Relaxed structures: Ta5Mo2

Films of Ta5Mo2 with (100) faces were cut to different thicknesses. Each has the bulk's composition, and bare surfaces. The in-plane lattice was held at the bulk's, and all atoms relaxed.

The (100) surface of Ta5Mo2 (I4/mmm), 4.8 Å film, relaxed in r2SCAN:
21
Lattice="22.9866 0 0 0 3.2398 0 0 0 16.2222" pbc="T T F"
Ta 5.171 1.62 6.627
Ta 17.815 1.62 6.627
Ta 8.356 1.62 6.656
Ta 11.493 1.62 6.687
Ta 14.63 1.62 6.656
Mo 1.784 1.62 6.927
Mo 21.203 1.62 6.927
Ta 0 0 8.111
Ta 3.547 0 8.111
Ta 6.727 0 8.111
Mo 9.915 0 8.111
Mo 13.072 0 8.111
Ta 16.26 0 8.111
Ta 19.44 0 8.111
Mo 1.784 1.62 9.296
Mo 21.203 1.62 9.296
Ta 11.493 1.62 9.536
Ta 5.171 1.62 9.595
Ta 8.356 1.62 9.566
Ta 14.63 1.62 9.566
Ta 17.815 1.62 9.595

The (100) surface of Ta5Mo2 (I4/mmm), 4.8 Å film, relaxed in PBEsol:
21
Lattice="22.7529 0 0 0 3.2222 0 0 0 16.2222" pbc="T T F"
Ta 5.066 1.611 6.64
Ta 17.687 1.611 6.64
Ta 8.251 1.611 6.664
Ta 11.376 1.611 6.69
Ta 14.501 1.611 6.664
Mo 1.734 1.611 6.9
Mo 21.019 1.611 6.9
Ta 0 0 8.111
Ta 3.455 0 8.111
Ta 6.63 0 8.111
Mo 9.806 0 8.111
Mo 12.946 0 8.111
Ta 16.123 0 8.111
Ta 19.298 0 8.111
Mo 1.734 1.611 9.323
Mo 21.019 1.611 9.323
Ta 11.376 1.611 9.533
Ta 5.066 1.611 9.582
Ta 8.251 1.611 9.558
Ta 14.501 1.611 9.558
Ta 17.687 1.611 9.582

The (100) surface of Ta5Mo2 (I4/mmm), 6.4 Å film, relaxed in r2SCAN:
28
Lattice="22.9866 0 0 0 3.2398 0 0 0 17.8333" pbc="T T F"
Ta 4.63 1.62 6.476
Ta 8.226 1.62 6.496
Ta 14.76 1.62 6.496
Ta 18.357 1.62 6.476
Ta 11.493 1.62 6.596
Mo 2.041 1.62 6.763
Mo 20.946 1.62 6.763
Ta 6.416 0 7.907
Mo 9.862 0 7.909
Mo 13.125 0 7.909
Ta 16.571 0 7.907
Ta 0 0 8.167
Ta 3.243 0 8.38
Ta 19.743 0 8.38
Ta 8.25 1.62 9.453
Ta 14.736 1.62 9.453
Ta 11.493 1.62 9.666
Mo 1.632 1.62 9.924
Ta 5.077 1.62 9.926
Ta 17.909 1.62 9.926
Mo 21.355 1.62 9.924
Mo 9.453 0 11.071
Mo 13.534 0 11.071
Ta 0 0 11.237
Ta 3.267 0 11.337
Ta 19.72 0 11.337
Ta 6.864 0 11.357
Ta 16.123 0 11.357

The (100) surface of Ta5Mo2 (I4/mmm), 6.4 Å film, relaxed in PBEsol:
28
Lattice="22.7529 0 0 0 3.2222 0 0 0 17.8333" pbc="T T F"
Ta 4.572 1.611 6.477
Ta 8.13 1.611 6.492
Ta 14.623 1.611 6.492
Ta 18.181 1.611 6.477
Ta 11.376 1.611 6.592
Mo 1.992 1.611 6.793
Mo 20.76 1.611 6.793
Ta 6.348 0 7.907
Mo 9.759 0 7.908
Mo 12.994 0 7.908
Ta 16.405 0 7.907
Ta 0 0 8.178
Ta 3.218 0 8.394
Ta 19.535 0 8.394
Ta 8.158 1.611 9.439
Ta 14.594 1.611 9.439
Ta 11.376 1.611 9.655
Mo 1.617 1.611 9.926
Ta 5.029 1.611 9.926
Ta 17.724 1.611 9.926
Mo 21.136 1.611 9.926
Mo 9.384 0 11.04
Mo 13.369 0 11.04
Ta 0 0 11.241
Ta 3.247 0 11.341
Ta 19.506 0 11.341
Ta 6.804 0 11.356
Ta 15.949 0 11.356

The (100) surface of Ta5Mo2 (I4/mmm), 8.1 Å film, relaxed in r2SCAN:
35
Lattice="22.9866 0 0 0 3.2398 0 0 0 19.4444" pbc="T T F"
Ta 4.777 1.62 6.566
Ta 18.209 1.62 6.566
Mo 1.81 1.62 6.688
Ta 8.303 1.62 6.661
Ta 11.493 1.62 6.713
Ta 14.683 1.62 6.661
Mo 21.176 1.62 6.688
Ta 0 0 8.041
Ta 6.552 0 8.002
Ta 16.435 0 8.002
Mo 9.86 0 8.075
Mo 13.127 0 8.075
Ta 3.214 0 8.155
Ta 19.773 0 8.155
Mo 1.585 1.62 9.722
Ta 4.971 1.62 9.722
Ta 8.277 1.62 9.722
Ta 11.493 1.62 9.722
Ta 14.71 1.62 9.722
Ta 18.016 1.62 9.722
Mo 21.402 1.62 9.722
Ta 3.214 0 11.29
Ta 19.773 0 11.29
Ta 0 0 11.403
Ta 6.552 0 11.443
Mo 9.86 0 11.369
Mo 13.127 0 11.369
Ta 16.435 0 11.443
Ta 11.493 1.62 12.732
Mo 1.81 1.62 12.756
Ta 8.303 1.62 12.784
Ta 14.683 1.62 12.784
Mo 21.176 1.62 12.756
Ta 4.777 1.62 12.878
Ta 18.209 1.62 12.878

The (100) surface of Ta5Mo2 (I4/mmm), 8.1 Å film, relaxed in PBEsol:
35
Lattice="22.7529 0 0 0 3.2222 0 0 0 19.4444" pbc="T T F"
Ta 4.775 1.611 6.587
Ta 17.978 1.611 6.587
Mo 1.74 1.611 6.724
Ta 8.213 1.611 6.674
Ta 11.376 1.611 6.72
Ta 14.54 1.611 6.674
Mo 21.013 1.611 6.724
Ta 6.489 0 8.025
Ta 16.264 0 8.025
Ta 0 0 8.064
Ta 3.189 0 8.142
Mo 9.761 0 8.083
Mo 12.991 0 8.083
Ta 19.564 0 8.142
Mo 1.577 1.611 9.722
Ta 4.906 1.611 9.722
Ta 8.195 1.611 9.722
Ta 11.376 1.611 9.722
Ta 14.558 1.611 9.722
Ta 17.847 1.611 9.722
Mo 21.176 1.611 9.722
Ta 3.189 0 11.302
Ta 19.564 0 11.302
Ta 0 0 11.381
Ta 6.489 0 11.42
Mo 9.761 0 11.361
Mo 12.991 0 11.361
Ta 16.264 0 11.42
Mo 1.74 1.611 12.72
Ta 11.376 1.611 12.724
Mo 21.013 1.611 12.72
Ta 8.213 1.611 12.771
Ta 14.54 1.611 12.771
Ta 4.775 1.611 12.857
Ta 17.978 1.611 12.857
